Relaxed structures: TiNBr

Biaxial strain was applied to TiNBr in the (0001) plane. Positive strain is tensile. The atoms and the rest of the lattice relaxed, so that the only stress is the imposed one.

TiNBr (R-3m), -0.75% biaxial strain in the (0001) plane, relaxed in r2SCAN+D3(BJ) (VASP):
{"group": "R-3m", "cell": {"a": 3.406, "c": 28.488}, "sites": [["Br", "6c", 0, 0, 0.3907], ["N", "6c", 0, 0, 0.1954], ["Ti", "6c", 0, 0, 0.1244]]}

TiNBr (R-3m), -0.75% biaxial strain in the (0001) plane, relaxed in rev-vdW-DF2 (VASP):
{"group": "R-3m", "cell": {"a": 3.41, "c": 28.658}, "sites": [["Br", "6c", 0, 0, 0.3908], ["N", "6c", 0, 0, 0.1955], ["Ti", "6c", 0, 0, 0.1247]]}

TiNBr (R-3m), -0.75% biaxial strain in the (0001) plane, relaxed in LDA (SIESTA):
{"group": "R-3m", "cell": {"a": 3.365, "c": 28.073}, "sites": [["Br", "6c", 0, 0, 0.3898], ["N", "6c", 0, 0, 0.1959], ["Ti", "6c", 0, 0, 0.1241]]}

TiNBr (R-3m), +0.75% biaxial strain in the (0001) plane, relaxed in r2SCAN+D3(BJ) (VASP):
{"group": "R-3m", "cell": {"a": 3.457, "c": 28.223}, "sites": [["Br", "6c", 0, 0, 0.3909], ["N", "6c", 0, 0, 0.1953], ["Ti", "6c", 0, 0, 0.1248]]}

TiNBr (R-3m), +0.75% biaxial strain in the (0001) plane, relaxed in rev-vdW-DF2 (VASP):
{"group": "R-3m", "cell": {"a": 3.462, "c": 28.374}, "sites": [["Br", "6c", 0, 0, 0.3911], ["N", "6c", 0, 0, 0.1955], ["Ti", "6c", 0, 0, 0.125]]}

TiNBr (R-3m), +0.75% biaxial strain in the (0001) plane, relaxed in LDA (SIESTA):
{"group": "R-3m", "cell": {"a": 3.416, "c": 27.771}, "sites": [["Br", "6c", 0, 0, 0.39], ["N", "6c", 0, 0, 0.196], ["Ti", "6c", 0, 0, 0.1244]]}

TiNBr (R-3m), +1.5% biaxial strain in the (0001) plane, relaxed in r2SCAN+D3(BJ) (VASP):
{"group": "R-3m", "cell": {"a": 3.483, "c": 28.09}, "sites": [["Br", "6c", 0, 0, 0.3911], ["N", "6c", 0, 0, 0.1953], ["Ti", "6c", 0, 0, 0.1249]]}

TiNBr (R-3m), +1.5% biaxial strain in the (0001) plane, relaxed in rev-vdW-DF2 (VASP):
{"group": "R-3m", "cell": {"a": 3.487, "c": 28.232}, "sites": [["Br", "6c", 0, 0, 0.3912], ["N", "6c", 0, 0, 0.1955], ["Ti", "6c", 0, 0, 0.1252]]}

TiNBr (R-3m), +1.5% biaxial strain in the (0001) plane, relaxed in LDA (SIESTA):
{"group": "R-3m", "cell": {"a": 3.441, "c": 27.604}, "sites": [["Br", "6c", 0, 0, 0.39], ["N", "6c", 0, 0, 0.196], ["Ti", "6c", 0, 0, 0.1245]]}

TiNBr (R-3m), +1.5% biaxial strain in the (0001) plane, other dimensions held, relaxed in r2SCAN+D3(BJ) (VASP):
{"group": "R-3m", "cell": {"a": 3.483, "c": 28.354}, "sites": [["Br", "6c", 0, 0, 0.3919], ["N", "6c", 0, 0, 0.1951], ["Ti", "6c", 0, 0, 0.1253]]}

TiNBr (R-3m), +1.5% biaxial strain in the (0001) plane, other dimensions held, relaxed in rev-vdW-DF2 (VASP):
{"group": "R-3m", "cell": {"a": 3.487, "c": 28.516}, "sites": [["Br", "6c", 0, 0, 0.3921], ["N", "6c", 0, 0, 0.1952], ["Ti", "6c", 0, 0, 0.1255]]}

TiNBr (R-3m), +1.5% biaxial strain in the (0001) plane, other dimensions held, relaxed in LDA (SIESTA):
{"group": "R-3m", "cell": {"a": 3.441, "c": 27.936}, "sites": [["Br", "6c", 0, 0, 0.3911], ["N", "6c", 0, 0, 0.1957], ["Ti", "6c", 0, 0, 0.125]]}
